Relaxed structures: Cd3Mn2Te5

In Cd3Mn2Te5, one Te atom in 15 (site 3 of 5) was replaced by As or Bi. All runs used one cell of 30 atoms, in which the atoms and the lattice relaxed.

Cd3Mn2Te5 (Cm), spin-polarized, relaxed in PBE (VASP):
{"group": "Cm", "cell": {"a": 8.004, "b": 4.621, "c": 18.912, "beta": 98.12}, "sites": [["Cd", "2a", 0.0978, 0.5, 0.7929], ["Cd", "2a", 0.4019, 0, 0.2056], ["Cd", "2a", 0.4999, 0.5, 0.9994], ["Mn", "2a", 0.1986, 0, 0.597], ["Mn", "2a", 0.302, 0.5, 0.4062], ["Te", "2a", 0.0463, 0.5, 0.6397], ["Te", "2a", 0.1498, 0, 0.4494], ["Te", "2a", 0.2535, 0.5, 0.2602], ["Te", "2a", 0.3511, 0, 0.0529], ["Te", "2a", 0.4491, 0.5, 0.8467]]}

Cd3Mn2Te5 (Cm), spin-polarized, relaxed in revPBE (SIESTA):
{"group": "Cm", "cell": {"a": 8.067, "b": 4.657, "c": 19.026, "beta": 98.14}, "sites": [["Cd", "2a", 0.0001, 0, 0.0004], ["Cd", "2a", 0.0982, 0.5, 0.7943], ["Cd", "2a", 0.402, 0, 0.2068], ["Mn", "2a", 0.1982, 0, 0.5938], ["Mn", "2a", 0.3009, 0.5, 0.403], ["Te", "2a", 0.0509, 0, 0.1533], ["Te", "2a", 0.149, 0.5, 0.9471], ["Te", "2a", 0.2469, 0, 0.7405], ["Te", "2a", 0.3506, 0.5, 0.5509], ["Te", "2a", 0.4532, 0, 0.3599]]}

As substituting for Te (site 3 of 5) in Cd3Mn2Te5 (Cm), 1 in 15, spin-polarized, relaxed in PBE (VASP):
30
Lattice="-0.0011 7.9562 -0.0004 6.8886 3.9771 -0.0008 -2.2945 -1.3248 -18.5002" pbc="T T T"
Cd 0.001 2.655 -18.495
Cd 2.299 6.63 -18.496
Te 4.586 2.648 -15.645
Te 0 2.662 -15.638
Te 2.304 6.625 -15.638
Cd 2.286 1.32 -14.616
Cd -0.002 5.319 -14.615
Cd 4.605 5.295 -14.615
Te 2.277 1.315 -11.751
Te 0.001 5.332 -11.749
Te 4.617 5.291 -11.749
Mn 2.297 3.979 -10.984
Mn 4.593 7.956 -10.984
Mn 0.003 0.002 -10.818
As 0 0 -8.297
Te 2.295 3.977 -8.259
Te 4.59 7.955 -8.26
Mn -0.003 2.459 -7.635
Mn 4.759 2.747 -7.634
Mn 2.127 6.724 -7.636
Te 0.002 2.646 -4.902
Te 4.599 2.655 -4.901
Te 2.291 6.635 -4.902
Cd 2.294 1.325 -3.871
Cd 0.001 5.308 -3.876
Cd 4.596 5.303 -3.877
Te 2.3 1.328 -1.011
Te 0 5.301 -1.017
Te 4.59 5.306 -1.018
Cd 6.887 3.976 -0.005

As substituting for Te (site 3 of 5) in Cd3Mn2Te5 (Cm), 1 in 15, spin-polarized, relaxed in revPBE (SIESTA):
30
Lattice="-0.0007 8.02 -0.0005 6.9445 4.0094 -0.0009 -2.3129 -1.3354 -18.5879" pbc="T T T"
Te 0.001 2.686 -15.71
Te 4.622 2.668 -15.716
Te 2.325 6.678 -15.71
Cd 2.304 1.33 -14.685
Cd 4.644 5.338 -14.685
Cd -0.001 5.363 -14.684
Te 2.298 1.326 -11.805
Te 4.654 5.335 -11.805
Te 0.002 5.374 -11.804
Mn 2.317 4.012 -11.018
Mn 4.632 8.021 -11.019
Mn 0.004 0.002 -10.874
As -0.002 -0.001 -8.335
Te 2.314 4.009 -8.272
Te 4.628 8.019 -8.272
Mn -0.002 2.469 -7.689
Mn 4.804 2.774 -7.687
Mn 2.136 6.784 -7.689
Te 0.002 2.673 -4.922
Te 4.629 2.673 -4.92
Te 2.315 6.685 -4.922
Cd 2.303 1.33 -3.9
Cd 4.642 5.34 -3.907
Cd 0 5.36 -3.907
Te 2.318 1.338 -1.018
Te 0.001 5.344 -1.025
Te 4.627 5.349 -1.025
Cd -0.002 -0.001 -0.008
Cd 2.315 4.012 -0.001
Cd 4.631 8.019 -0.001

Bi substituting for Te (site 3 of 5) in Cd3Mn2Te5 (Cm), 1 in 15, spin-polarized, relaxed in PBE (VASP):
30
Lattice="-0.0012 8.0145 0.0003 6.9389 4.0062 0.0006 -2.3142 -1.3361 -18.6245" pbc="T T T"
Cd -2.313 -1.336 -18.619
Cd 0 2.672 -18.62
Cd 2.312 6.678 -18.62
Te -0.001 2.67 -15.757
Te 4.626 2.671 -15.757
Te 2.311 6.678 -15.757
Cd 2.312 1.335 -14.758
Cd -0.002 5.342 -14.757
Cd 4.624 5.342 -14.757
Te 2.315 1.337 -11.886
Te -0.003 5.34 -11.885
Te 4.622 5.342 -11.885
Mn -0.001 -0.001 -11.158
Mn 2.31 4.006 -11.1
Mn 4.623 8.012 -11.1
Bi -0.002 -0.001 -8.353
Te 2.31 4.004 -8.356
Te 4.622 8.013 -8.356
Mn -0.005 2.684 -7.586
Mn 4.611 2.662 -7.585
Mn 2.321 6.668 -7.586
Te 0.002 2.67 -4.858
Te 4.629 2.673 -4.857
Te 2.312 6.681 -4.857
Cd 0 5.343 -3.851
Cd 4.626 5.343 -3.851
Cd 2.315 1.337 -3.85
Te 2.314 1.336 -0.988
Te 0.001 5.344 -0.989
Te 4.627 5.344 -0.988

Bi substituting for Te (site 3 of 5) in Cd3Mn2Te5 (Cm), 1 in 15, spin-polarized, relaxed in revPBE (SIESTA):
30
Lattice="-0.0003 8.0818 0.0006 6.9986 4.0406 0.0011 -2.3352 -1.3482 -18.714" pbc="T T T"
Te -0.001 2.693 -15.831
Te 4.666 2.694 -15.83
Te 2.332 6.734 -15.83
Cd 2.332 1.346 -14.832
Cd -0.001 5.387 -14.831
Cd 4.664 5.387 -14.83
Te 2.337 1.349 -11.946
Te 0 5.385 -11.945
Te 4.663 5.389 -11.944
Mn 0.001 0 -11.21
Mn 2.333 4.041 -11.144
Mn 4.665 8.082 -11.144
Bi -0.006 -0.003 -8.376
Te 2.328 4.037 -8.383
Te 4.66 8.079 -8.382
Mn -0.007 2.703 -7.634
Mn 4.649 2.684 -7.629
Mn 2.337 6.725 -7.633
Te 0 2.692 -4.872
Te 4.667 2.694 -4.869
Te 2.331 6.736 -4.872
Cd 2.331 1.346 -3.876
Cd 0 5.388 -3.879
Cd 4.666 5.388 -3.878
Te 2.335 1.348 -0.992
Te 0.002 5.389 -0.994
Te 4.668 5.389 -0.994
Cd 0.001 0.001 -0.001
Cd 2.335 4.042 -0.001
Cd 4.668 8.082 0
